Relaxed structures from a DFT study of interstitial Ru in GeSe (Pnma)

They can include metastable forms and reference structures, such as a clean host or a free molecule. Learned potentials proposed many of the starting structures, and made any amorphous part.

A periodic cell (Ge24RuSe24, charge +2), relaxed in HSE06:
49
Lattice="0 -3.7969 -9.0978 0 -11.3908 0 -10.9665 0 -4.5489" pbc="T T T"
Ge -9.677 -14.221 -13.104
Ge -9.727 -10.542 -13.127
Se -9.378 -8.525 -11.557
Se -9.337 -4.742 -11.482
Se -9.481 -12.363 -11.365
Ge -6.887 -8.511 -10.852
Ge -6.876 -4.68 -10.883
Ge -7.117 -12.333 -10.695
Ge -1.431 -8.543 -9.569
Ge -1.448 -12.381 -9.513
Ge -1.465 -4.736 -9.544
Se -7.228 -10.416 -9.161
Se -7.182 -6.605 -9.222
Se -3.898 -4.775 -9.05
Se -7.197 -2.822 -9.104
Se -3.881 -12.397 -8.955
Se -3.864 -8.588 -9
Ge -9.596 -6.613 -8.527
Ge -9.652 -10.457 -8.449
Ge -9.634 -2.831 -8.349
Ge -4.095 -10.479 -7.301
Ge -4.095 -6.713 -7.301
Ge -4.23 -2.921 -7.349
Se -1.571 -10.548 -6.89
Se -9.254 -8.513 -6.894
Se -1.543 -6.562 -6.926
Se -9.163 -4.773 -6.784
Se -9.157 -12.277 -6.737
Se -1.777 -2.87 -6.668
Ge -6.747 -8.47 -6.255
Ge -6.623 -12.287 -6.127
Ge -6.642 -4.737 -6.129
Ge -0.704 -8.535 -5.5
Ge -1.36 -12.326 -5.062
Ge -1.295 -4.778 -5.088
Se -3.523 -8.52 -4.955
Se -7.158 -10.289 -4.54
Se -7.168 -6.735 -4.457
Se -7.082 -2.825 -4.498
Se -3.877 -12.323 -4.434
Se -3.803 -4.807 -4.43
Ge -9.608 -2.769 -4.169
Ru -5.659 -8.551 -3.45
Ge -3.983 -10.241 -3.133
Ge -3.951 -6.871 -3.101
Ge -4.142 -2.888 -2.696
Se -1.77 -10.421 -2.205
Se -1.734 -6.708 -2.126
Se -1.677 -2.848 -2.14

A periodic cell (Ge24RuSe24, charge +1, net moment 1 μB), relaxed in HSE06:
49
Lattice="0 -3.7969 -9.0978 0 -11.3908 0 -10.9665 0 -4.5489" pbc="T T T"
Se -9.386 -8.518 -11.498
Se -9.312 -4.716 -11.476
Se -9.438 -12.343 -11.385
Ge -6.881 -8.488 -10.858
Ge -6.844 -4.658 -10.838
Ge -7.07 -12.306 -10.712
Ge -1.456 -4.635 -9.668
Ge -1.389 -12.401 -9.629
Ge -1.417 -8.501 -9.572
Se -7.209 -10.402 -9.163
Se -7.17 -6.597 -9.199
Se -3.874 -4.733 -9.15
Se -7.201 -2.792 -9.105
Se -3.816 -12.384 -8.985
Se -3.836 -8.592 -8.946
Ge -9.607 -6.607 -8.552
Ge -9.645 -10.454 -8.472
Ge -9.656 -2.807 -8.374
Ge -4.19 -2.941 -7.417
Ge -4.038 -10.509 -7.289
Ge -4.079 -6.782 -7.154
Se -9.243 -8.506 -6.918
Se -1.53 -6.583 -6.903
Se -9.159 -12.273 -6.752
Se -1.545 -10.58 -6.843
Se -9.206 -4.754 -6.807
Se -1.749 -2.876 -6.68
Ge -6.722 -8.467 -6.244
Ge -6.696 -4.732 -6.178
Ge -6.612 -12.308 -6.14
Ge -0.879 -8.569 -5.384
Se -3.622 -8.465 -5.075
Ge -1.304 -4.777 -5.083
Ge -1.429 -12.357 -5.001
Se -7.119 -10.3 -4.55
Se -7.14 -6.702 -4.487
Se -7.114 -2.832 -4.515
Se -3.922 -12.351 -4.396
Se -3.808 -4.814 -4.439
Ge -9.631 -2.783 -4.119
Ge -9.657 -10.412 -4.011
Ge -9.685 -6.697 -4.026
Ru -5.576 -8.607 -3.454
Ge -3.896 -6.909 -3.156
Ge -4.14 -2.895 -2.732
Ge -4.281 -10.499 -2.643
Se -1.81 -10.351 -2.339
Se -1.689 -6.665 -2.172
Se -1.67 -2.841 -2.172

A periodic cell (Ge24RuSe24), relaxed in HSE06:
49
Lattice="0 -3.7969 -9.0978 0 -11.3908 0 -10.9665 0 -4.5489" pbc="T T T"
Se -9.416 -8.519 -11.57
Se -9.459 -12.35 -11.465
Se -9.379 -4.719 -11.522
Ge -6.914 -8.494 -10.854
Ge -6.868 -4.679 -10.888
Ge -7.088 -12.257 -10.781
Ge -1.418 -12.43 -9.659
Ge -1.526 -4.599 -9.67
Ge -1.453 -8.48 -9.6
Se -7.274 -10.398 -9.185
Se -7.227 -6.621 -9.202
Se -7.228 -2.778 -9.199
Se -3.852 -12.405 -8.993
Se -3.912 -4.797 -9.026
Se -3.854 -8.573 -8.945
Ge -9.636 -6.675 -8.518
Ge -9.715 -10.428 -8.412
Ge -9.676 -2.788 -8.419
Ge -4.202 -2.939 -7.366
Ge -4.042 -10.503 -7.307
Ge -4.047 -6.79 -7.111
Se -1.551 -10.586 -6.888
Se -9.182 -8.522 -6.885
Se -1.508 -6.6 -6.909
Se -9.161 -12.292 -6.769
Se -9.24 -4.739 -6.847
Se -1.739 -2.873 -6.718
Ge -6.738 -4.726 -6.221
Ge -6.57 -12.318 -6.143
Ge -6.472 -8.456 -6.074
Ge -0.756 -8.587 -5.447
Ge -1.272 -4.77 -5.121
Ge -1.473 -12.351 -5.035
Se -3.556 -8.527 -5.034
Se -3.945 -12.339 -4.47
Se -7.116 -10.372 -4.518
Se -7.187 -6.611 -4.5
Se -3.777 -4.812 -4.495
Se -7.141 -2.839 -4.54
Ge -9.673 -2.754 -4.185
Ge -9.675 -10.432 -4.078
Ge -9.721 -6.716 -4.11
Ru -5.594 -8.549 -3.538
Ge -3.897 -6.907 -3.207
Ge -4.168 -2.858 -2.828
Ge -4.501 -10.489 -2.521
Se -1.912 -10.351 -2.33
Se -1.721 -6.66 -2.173
Se -1.714 -2.812 -2.189

A periodic cell (Ge24RuSe24, charge -1, net moment 1 μB), relaxed in HSE06:
49
Lattice="0 -3.7969 -9.0978 0 -11.3908 0 -10.9665 0 -4.5489" pbc="T T T"
Ge -9.841 -14.153 -12.99
Se -9.398 -4.748 -11.486
Se -9.348 -12.215 -11.37
Ge -6.813 -12.223 -10.86
Se -9.26 -8.421 -10.796
Ge -6.881 -4.615 -10.822
Ge -6.667 -8.453 -10.706
Ge -1.612 -8.69 -9.731
Se -7.141 -2.72 -9.158
Se -7.037 -10.424 -9.067
Se -7.016 -6.463 -9.069
Se -3.846 -12.412 -8.984
Se -3.956 -8.559 -8.994
Se -3.429 -4.785 -9.02
Ge -9.581 -10.208 -8.942
Ge -9.511 -6.721 -8.861
Ge -9.564 -2.847 -8.601
Ru -0.074 -8.738 -7.928
Ge -4.003 -6.535 -7.361
Ge -4.01 -3.04 -7.367
Ge -4.208 -10.505 -7.337
Se -9.342 -12.289 -7.012
Se -9.371 -8.466 -7.042
Se -9.167 -4.601 -6.871
Se -1.519 -6.851 -6.765
Se -1.509 -2.751 -6.77
Se -1.705 -10.335 -6.641
Ge -6.933 -8.506 -6.281
Ge -6.957 -12.383 -6.073
Ge -6.69 -4.604 -6.083
Ge -0.524 -4.734 -5.399
Ge -1.273 -12.332 -5.03
Ge -1.538 -8.564 -4.827
Ge -9.885 -3.383 -4.734
Se -7.361 -10.378 -4.584
Se -7.319 -6.592 -4.58
Se -3.783 -12.37 -4.502
Se -4.024 -8.521 -4.535
Se -3.825 -4.731 -4.545
Se -7.436 -2.85 -4.368
Ge -9.798 -6.793 -4.158
Ge -4.348 -6.555 -2.932
Ge -4.08 -2.892 -2.87
Ge -4.145 -10.471 -2.787
Se -1.728 -10.391 -2.291
Se -1.835 -6.686 -2.257
Se -1.509 -3.029 -2.255
Ge -0.28 -1.295 -0.793
Ge -1.423 -8.599 -0.61

A periodic cell (Ge24RuSe24, charge -2), relaxed in HSE06:
49
Lattice="0 -3.7969 -9.0978 0 -11.3908 0 -10.9665 0 -4.5489" pbc="T T T"
Ge -9.835 -14.083 -12.946
Se -9.397 -4.735 -11.48
Se -9.363 -12.208 -11.313
Ge -6.85 -12.247 -10.893
Se -9.24 -8.45 -10.825
Ge -6.881 -4.623 -10.834
Ge -6.664 -8.475 -10.733
Ge -1.464 -12.403 -9.68
Ge -1.598 -8.699 -9.703
Se -7.104 -2.735 -9.158
Se -7.011 -10.444 -9.093
Se -7.006 -6.483 -9.095
Se -3.904 -12.393 -8.962
Ge -9.545 -10.214 -8.967
Se -3.949 -8.541 -8.961
Se -3.442 -4.758 -9.013
Ge -9.499 -6.755 -8.896
Ge -9.528 -2.858 -8.626
Ru -0.054 -8.75 -7.921
Ge -4.036 -3.021 -7.357
Ge -4.213 -10.482 -7.31
Ge -4.01 -6.499 -7.337
Se -9.346 -8.493 -7.083
Se -9.318 -12.295 -7.029
Se -9.109 -4.613 -6.891
Se -1.535 -6.802 -6.755
Se -1.524 -2.749 -6.739
Se -1.69 -10.322 -6.625
Ge -6.92 -8.452 -6.258
Ge -6.95 -12.372 -6.065
Ge -6.619 -4.648 -6.037
Ge -0.533 -4.742 -5.381
Ge -1.268 -12.328 -5.006
Ge -1.53 -8.539 -4.826
Ge -9.855 -3.445 -4.755
Se -7.362 -10.358 -4.584
Se -4.026 -8.511 -4.568
Se -3.794 -12.368 -4.502
Se -7.317 -6.575 -4.547
Se -3.839 -4.715 -4.527
Se -7.415 -2.847 -4.369
Ge -9.988 -6.854 -4.318
Ge -4.417 -6.563 -2.961
Ge -4.157 -10.455 -2.805
Ge -4.071 -2.874 -2.847
Se -1.75 -10.38 -2.302
Se -1.87 -6.694 -2.228
Se -1.498 -3.038 -2.244
Ge -0.21 -1.335 -0.787

A periodic cell (Ge24RuSe24, charge +2), relaxed in DD-RSH-CAM:
49
Lattice="0 -3.7969 -9.0978 0 -11.3908 0 -10.9665 0 -4.5489" pbc="T T T"
Ge -9.688 -14.223 -13.111
Ge -9.74 -10.539 -13.131
Se -9.374 -8.522 -11.56
Se -9.339 -4.743 -11.485
Se -9.49 -12.364 -11.363
Ge -6.873 -8.51 -10.855
Ge -6.869 -4.678 -10.885
Ge -7.123 -12.332 -10.69
Ge -1.42 -8.54 -9.566
Ge -1.436 -12.379 -9.508
Ge -1.454 -4.738 -9.538
Se -7.235 -10.412 -9.156
Se -7.186 -6.604 -9.223
Se -3.898 -4.777 -9.056
Se -7.204 -2.823 -9.099
Se -3.881 -12.397 -8.96
Se -3.864 -8.59 -9.004
Ge -9.668 -10.456 -8.451
Ge -9.608 -6.614 -8.531
Ge -9.651 -2.832 -8.348
Ge -4.242 -2.923 -7.354
Ge -4.105 -10.479 -7.3
Ge -4.106 -6.716 -7.298
Se -1.572 -10.548 -6.892
Se -9.259 -8.513 -6.891
Se -1.543 -6.561 -6.927
Se -9.167 -4.774 -6.782
Se -9.159 -12.276 -6.736
Se -1.779 -2.872 -6.672
Ge -6.746 -8.468 -6.261
Ge -6.607 -12.285 -6.127
Ge -6.629 -4.737 -6.128
Ge -0.693 -8.534 -5.496
Ge -1.347 -12.328 -5.062
Ge -1.278 -4.777 -5.088
Se -3.522 -8.522 -4.951
Se -7.16 -10.289 -4.541
Se -7.171 -6.733 -4.456
Se -7.08 -2.824 -4.495
Se -3.873 -12.326 -4.437
Se -3.795 -4.806 -4.431
Ge -9.617 -2.77 -4.176
Ru -5.664 -8.552 -3.452
Ge -3.982 -10.25 -3.124
Ge -3.95 -6.865 -3.091
Ge -4.15 -2.889 -2.696
Se -1.756 -10.424 -2.204
Se -1.72 -6.706 -2.127
Se -1.673 -2.847 -2.141

A periodic cell (Ge24RuSe24, charge +1, net moment 1 μB), relaxed in DD-RSH-CAM:
49
Lattice="0 -3.7969 -9.0978 0 -11.3908 0 -10.9665 0 -4.5489" pbc="T T T"
Se -9.382 -8.514 -11.501
Se -9.312 -4.717 -11.478
Se -9.45 -12.344 -11.383
Ge -6.867 -8.486 -10.858
Ge -6.837 -4.655 -10.838
Ge -7.08 -12.304 -10.707
Ge -1.444 -4.639 -9.665
Ge -1.374 -12.396 -9.626
Ge -1.403 -8.497 -9.568
Se -7.216 -10.398 -9.158
Se -7.173 -6.595 -9.198
Se -3.875 -4.74 -9.156
Se -7.208 -2.792 -9.1
Se -3.814 -12.383 -8.989
Se -3.835 -8.592 -8.948
Ge -9.62 -6.607 -8.556
Ge -9.662 -10.453 -8.472
Ge -9.676 -2.808 -8.375
Ge -4.201 -2.943 -7.421
Ge -4.046 -10.508 -7.287
Ge -4.088 -6.79 -7.147
Se -9.246 -8.504 -6.915
Se -1.53 -6.579 -6.905
Se -9.162 -12.273 -6.753
Se -1.543 -10.582 -6.848
Se -9.214 -4.753 -6.808
Se -1.752 -2.875 -6.681
Ge -6.719 -8.463 -6.245
Ge -6.689 -4.73 -6.18
Ge -6.599 -12.307 -6.139
Ge -0.859 -8.568 -5.388
Se -3.618 -8.475 -5.068
Ge -1.288 -4.775 -5.084
Ge -1.416 -12.355 -5.001
Se -7.123 -10.303 -4.551
Se -7.144 -6.694 -4.488
Se -7.116 -2.831 -4.511
Se -3.919 -12.353 -4.397
Se -3.801 -4.813 -4.441
Ge -9.643 -2.782 -4.127
Ge -9.67 -10.414 -4.016
Ge -9.697 -6.694 -4.031
Ru -5.578 -8.614 -3.451
Ge -3.895 -6.905 -3.144
Ge -4.148 -2.901 -2.731
Ge -4.278 -10.514 -2.635
Se -1.799 -10.353 -2.34
Se -1.672 -6.659 -2.172
Se -1.665 -2.841 -2.176

A periodic cell (Ge24RuSe24), relaxed in DD-RSH-CAM:
49
Lattice="0 -3.7969 -9.0978 0 -11.3908 0 -10.9665 0 -4.5489" pbc="T T T"
Se -9.412 -8.517 -11.572
Se -9.469 -12.352 -11.46
Se -9.38 -4.72 -11.523
Ge -6.901 -8.492 -10.854
Ge -6.857 -4.676 -10.891
Ge -7.093 -12.259 -10.779
Ge -1.405 -12.426 -9.653
Ge -1.518 -4.603 -9.666
Ge -1.44 -8.477 -9.596
Se -7.281 -10.397 -9.183
Se -7.229 -6.619 -9.199
Se -7.235 -2.779 -9.196
Se -3.851 -12.405 -8.997
Se -3.916 -4.801 -9.029
Se -3.853 -8.572 -8.948
Ge -9.647 -6.673 -8.521
Ge -9.732 -10.429 -8.411
Ge -9.694 -2.79 -8.417
Ge -4.213 -2.94 -7.367
Ge -4.052 -10.502 -7.306
Ge -4.056 -6.792 -7.107
Se -1.551 -10.587 -6.892
Se -9.186 -8.52 -6.881
Se -1.507 -6.599 -6.911
Se -9.163 -12.293 -6.766
Se -9.246 -4.74 -6.844
Se -1.742 -2.873 -6.719
Ge -6.728 -4.727 -6.219
Ge -6.555 -12.319 -6.142
Ge -6.473 -8.453 -6.082
Ge -0.742 -8.586 -5.447
Ge -1.253 -4.77 -5.122
Ge -1.462 -12.349 -5.035
Se -3.56 -8.533 -5.035
Se -3.945 -12.336 -4.469
Se -7.116 -10.37 -4.52
Se -7.184 -6.615 -4.495
Se -3.771 -4.811 -4.497
Se -7.141 -2.838 -4.536
Ge -9.685 -2.752 -4.193
Ge -9.687 -10.434 -4.082
Ge -9.731 -6.716 -4.112
Ru -5.594 -8.554 -3.539
Ge -3.899 -6.905 -3.198
Ge -4.176 -2.863 -2.825
Ge -4.494 -10.488 -2.525
Se -1.903 -10.352 -2.33
Se -1.71 -6.657 -2.174
Se -1.709 -2.812 -2.192

A periodic cell (Ge24RuSe24, charge -1, net moment 1 μB), relaxed in DD-RSH-CAM:
49
Lattice="0 -3.7969 -9.0978 0 -11.3908 0 -10.9665 0 -4.5489" pbc="T T T"
Ge -9.857 -14.157 -12.991
Se -9.392 -4.755 -11.488
Se -9.348 -12.213 -11.366
Ge -6.799 -12.218 -10.862
Se -9.253 -8.425 -10.804
Ge -6.863 -4.615 -10.824
Ge -6.65 -8.451 -10.706
Ge -1.617 -8.683 -9.733
Se -7.138 -2.717 -9.159
Se -7.032 -10.422 -9.062
Se -7.007 -6.461 -9.064
Se -3.849 -12.414 -8.986
Se -3.967 -8.562 -8.996
Se -3.431 -4.784 -9.024
Ge -9.584 -10.209 -8.945
Ge -9.51 -6.723 -8.867
Ge -9.569 -2.849 -8.605
Ru -0.076 -8.736 -7.926
Ge -4.014 -6.536 -7.358
Ge -4.019 -3.039 -7.367
Ge -4.223 -10.508 -7.33
Se -9.337 -12.285 -7.016
Se -9.371 -8.465 -7.039
Se -9.164 -4.607 -6.871
Se -1.526 -6.846 -6.761
Se -1.51 -2.756 -6.771
Se -1.709 -10.335 -6.643
Ge -6.924 -8.506 -6.28
Ge -6.94 -12.377 -6.076
Ge -6.671 -4.604 -6.087
Ge -0.515 -4.738 -5.388
Ge -1.268 -12.332 -5.031
Ge -1.535 -8.566 -4.824
Ge -9.876 -3.386 -4.735
Se -7.361 -10.377 -4.579
Se -7.313 -6.589 -4.577
Se -3.79 -12.37 -4.504
Se -4.029 -8.527 -4.538
Se -3.839 -4.731 -4.548
Se -7.426 -2.848 -4.367
Ge -9.798 -6.799 -4.161
Ge -4.363 -6.559 -2.933
Ge -4.098 -2.889 -2.868
Ge -4.16 -10.475 -2.783
Se -1.731 -10.397 -2.291
Se -1.837 -6.685 -2.259
Se -1.516 -3.019 -2.256
Ge -0.279 -1.279 -0.791
Ge -1.415 -8.601 -0.608

A periodic cell (Ge24RuSe24, charge -2), relaxed in DD-RSH-CAM:
49
Lattice="0 -3.7969 -9.0978 0 -11.3908 0 -10.9665 0 -4.5489" pbc="T T T"
Ge -9.853 -14.088 -12.948
Se -9.389 -4.741 -11.482
Se -9.365 -12.199 -11.316
Ge -6.838 -12.243 -10.894
Se -9.234 -8.452 -10.832
Ge -6.861 -4.624 -10.837
Ge -6.647 -8.472 -10.734
Ge -1.453 -12.404 -9.675
Ge -1.604 -8.694 -9.704
Se -7.103 -2.732 -9.158
Se -7.006 -10.443 -9.089
Se -6.998 -6.481 -9.09
Se -3.907 -12.394 -8.964
Ge -9.548 -10.215 -8.969
Se -3.959 -8.544 -8.963
Se -3.443 -4.758 -9.019
Ge -9.499 -6.758 -8.899
Ge -9.535 -2.859 -8.631
Ru -0.054 -8.747 -7.918
Ge -4.045 -3.021 -7.359
Ge -4.227 -10.486 -7.303
Ge -4.019 -6.502 -7.336
Se -9.345 -8.494 -7.077
Se -9.315 -12.291 -7.031
Se -9.106 -4.617 -6.893
Se -1.539 -6.803 -6.755
Se -1.525 -2.756 -6.74
Se -1.691 -10.323 -6.627
Ge -6.911 -8.455 -6.26
Ge -6.935 -12.366 -6.068
Ge -6.601 -4.647 -6.039
Ge -0.524 -4.748 -5.371
Ge -1.261 -12.328 -5.008
Ge -1.528 -8.543 -4.822
Ge -9.847 -3.447 -4.754
Se -7.363 -10.357 -4.579
Se -4.031 -8.517 -4.573
Se -3.801 -12.369 -4.505
Se -7.315 -6.575 -4.544
Se -3.851 -4.715 -4.53
Se -7.407 -2.844 -4.367
Ge -9.985 -6.851 -4.314
Ge -4.435 -6.568 -2.962
Ge -4.17 -10.458 -2.803
Ge -4.09 -2.872 -2.845
Se -1.751 -10.384 -2.302
Se -1.871 -6.694 -2.229
Se -1.506 -3.029 -2.242
Ge -0.212 -1.318 -0.784

A periodic cell (Ge24RuSe24, charge -1, net moment 1 μB), relaxed in r2SCAN+rVV10:
49
Lattice="0 -3.7969 -9.0978 0 -11.3908 0 -10.9665 0 -4.5489" pbc="T T T"
Ge -9.694 -10.452 -13.117
Se -9.417 -12.374 -11.46
Se -9.371 -8.522 -11.482
Se -9.048 -4.735 -11.496
Ge -6.896 -8.461 -10.763
Ge -7.064 -12.218 -10.733
Ge -5.761 -4.403 -10.602
Ge -1.424 -8.526 -9.625
Se -7.267 -10.397 -9.11
Se -7.192 -6.688 -9.056
Se -7 -2.716 -9.114
Se -3.764 -12.506 -9.036
Se -3.8 -4.812 -8.965
Se -3.869 -8.601 -8.898
Ge -9.614 -6.669 -8.62
Ge -9.754 -10.585 -8.501
Ge -9.578 -2.868 -8.521
Ge -4.114 -2.921 -7.315
Ge -4.071 -10.373 -7.091
Ge -4.106 -6.823 -7.028
Se -9.196 -12.387 -6.877
Se -9.496 -8.609 -6.892
Se -1.544 -6.632 -6.861
Se -9.282 -4.755 -6.891
Se -1.586 -10.611 -6.821
Se -1.664 -2.939 -6.732
Ge -7 -8.481 -6.494
Ge -6.763 -4.703 -6.289
Ge -6.077 -12.31 -5.982
Se -3.8 -8.624 -5.184
Ge -1.178 -8.588 -5.219
Ge -1.453 -12.434 -5.051
Ge -1.279 -4.826 -5.061
Se -7.202 -6.72 -4.677
Se -7.005 -10.261 -4.598
Se -7.06 -2.904 -4.561
Se -3.822 -4.869 -4.545
Se -3.943 -12.329 -4.425
Ge -9.588 -2.72 -4.051
Ge -9.513 -10.569 -4.05
Ru -5.527 -8.356 -3.444
Ge -4.302 -2.945 -2.923
Ge -4.314 -6.493 -2.648
Se -1.896 -10.39 -2.406
Ge -4.376 -9.949 -2.153
Se -1.841 -6.671 -2.203
Se -1.79 -2.877 -2.244
Ge -1.376 -0.853 -0.735
Ge -1.31 -8.617 -0.627
